Relaxed structures: SnO2

In SnO2, every Sn atom was replaced by Zr or Hf. Each began in the structure of SnO2, and the atoms and the lattice relaxed within its symmetry.

ZrO2 (P42/mnm), held on the lattice of SnO2, relaxed in PBE (VASP):
{"group": "P4_2/mnm", "cell": {"a": 4.832, "c": 3.243}, "sites": [["O", "4g", 0.1947, 0.8053, 0], ["Zr", "2b", 0, 0, 0.5]]}
